Orthorhombic TiRu3Al5 from first principles

TiRu3Al5 was built from TiPt3Al5 (Imm2; itself made from PtAl2 by substitution) by replacing Pt by Ru.

Method
We optimised the atoms and lattice with plane-wave r2SCAN in VASP, keeping the symmetry. For comparison we relaxed it with PBEsol (VASP) and the machine-learned potential SevenNet-l3i5.

Computing times, on virtual CPUs of a shared Intel Xeon server
Method | k-points | One run
r2SCAN (VASP) | 7×7×7 | not given
r2SCAN (GPAW) | 7×7×7 | 6.4 min on 8 CPUs
PBEsol (VASP) | 7×7×7 | not given
OFR2 (VASP) | 7×7×7 | not given
MS2 (VASP) | 7×7×7 | not given
SevenNet-l3i5 | n/a | under 1 s on 1 CPU
One run is the wall time to compute the 9-atom cell from scratch, at fixed geometry with those k-points, plus any analysis of its bands, orbitals and charges, which differs between methods.

The density of states is a broadened average over interpolated bands, and can be 20% or more from the value at the Fermi level itself.

Structure
data_TiRu3Al5
_symmetry_space_group_name_H-M 'Imm2'
_symmetry_Int_Tables_number 44
_cell_length_a 4.192
_cell_length_b 12.236
_cell_length_c 5.866
_cell_angle_alpha 90
_cell_angle_beta 90
_cell_angle_gamma 90
loop_
_atom_site_label
_atom_site_fract_x
_atom_site_fract_y
_atom_site_fract_z
Al1 0 0.1661 0.7423
Al2 0 0.1649 0.2561
Al3 0 0.5 0.2496
Ti1 0.5 0 0.2586
Ru1 0 0.3323 0.9975
Ru2 0 0 0

Stability
At 0 K, SevenNet-l3i5 finds it unstable, with imaginary vibration in a supercell of 36 atoms (down to 28i cm⁻¹).

Properties
Property | r2SCAN | PBEsol | SevenNet-l3i5
Formation energy (eV/atom) | −0.374 | −0.293 | −0.460
Volume per atom (Å³) | 16.72 | 16.58 | 17.10
Bulk modulus (GPa) | n/a | n/a | 135
Density of states at E_F (states/eV per atom) | 0.40 | 0.44 | n/a

It has no band gap in r2SCAN.